Computed properties of In7AlSb8 (R3m)

This crystal was built from In7AlAs8 (R3m; itself made from InAs by substitution) by replacing As by Sb.

Method
Structure relaxed by r2SCAN in our DFT code. Also run on that structure: the hybrid HSE06 (our DFT code).

Computing times, on virtual CPUs of a shared AMD EPYC server
Method | k-points | One run
r2SCAN (our DFT code) | 6×6×6 | 2.5 min on 2 CPUs
MS1 (VASP) | 6×6×6 | not given
r2SCAN+rVV10 (our DFT code) | 6×6×6 | 99 s on 2 CPUs
HSE06 (our DFT code) | 3×3×3 | 85 s on 4 CPUs
PBE0-1/3 (our DFT code) | 3×3×3 | 1.9 min on 4 CPUs
One run is the wall time to compute the 16-atom cell from scratch, at fixed geometry with those k-points, plus any analysis of its bands, orbitals and charges, which differs between methods.

Spin-orbit coupling is left out of the properties listed below, though the crystal holds Sb. For the thermal conductivity, force constants were fitted to randomly displaced supercells, with k-meshes of their own, for the phonons' Boltzmann equation with three-phonon, four-phonon and isotope scattering. The crystal is perfect, ordered and at its 0 K volume, and conduction and scattering by electrons are left out. With r2SCAN or PBEsol, half of about 90 measured crystals came within a fifth and nine in ten within a factor of 2, not counting the softest and most anharmonic, for which no value is given. Where a gap was too narrow for Born charges, long-range dipole forces are left out, which in tests changed a value by up to about 10%. A random alloy can conduct several times less than an ordered one, and tens of times less if its masses differ widely. A learned potential lacks long-range dipole forces, and is typically 10 to 25% from DFT.

Structure
The crystal is trigonal (R3m). Its primitive cell in extended XYZ format, in Å:
16
Lattice="-2.3019 3.987 0 2.3019 3.987 0 -2.3019 -1.329 -30.0402" pbc="T T T"
Al -2.302 3.987 -2.819
Sb -2.302 3.987 -0.146
Sb -2.302 1.329 -26.39
Sb -2.302 3.987 -22.595
Sb 0 2.658 -18.798
Sb 0 5.316 -15.002
Sb -2.302 3.987 -11.205
Sb 0 2.658 -7.409
Sb 0 5.316 -3.597
In -2.302 1.329 -29.222
In -2.302 3.987 -25.429
In 0 2.658 -21.633
In -2.302 1.329 -17.837
In -2.302 3.987 -14.04
In 0 2.658 -10.244
In 0 5.316 -6.445

Properties
Property | Method and value
Band gap (eV) | r2SCAN gives 0.20, HSE06 gives 0.48
Formation energy (eV/atom) | r2SCAN gives −0.237
Volume per atom (Å³) | r2SCAN gives 34.46
Mean lattice thermal conductivity at 300 K (W/(m K)) | r2SCAN gives 11.1

The r2SCAN gap is so narrow that the bands may be crossed or inverted. PBE0-1/3 typically makes a semiconductor's gap 1.1 eV too wide. The hybrid PBE0-1/3 in our DFT code disagrees on the band gap, giving 1.42 eV. PBEsol in our DFT code disagrees on the formation energy, giving −0.069 eV/atom.

Stability
At 0 K, r2SCAN finds no imaginary vibration at the zone centre.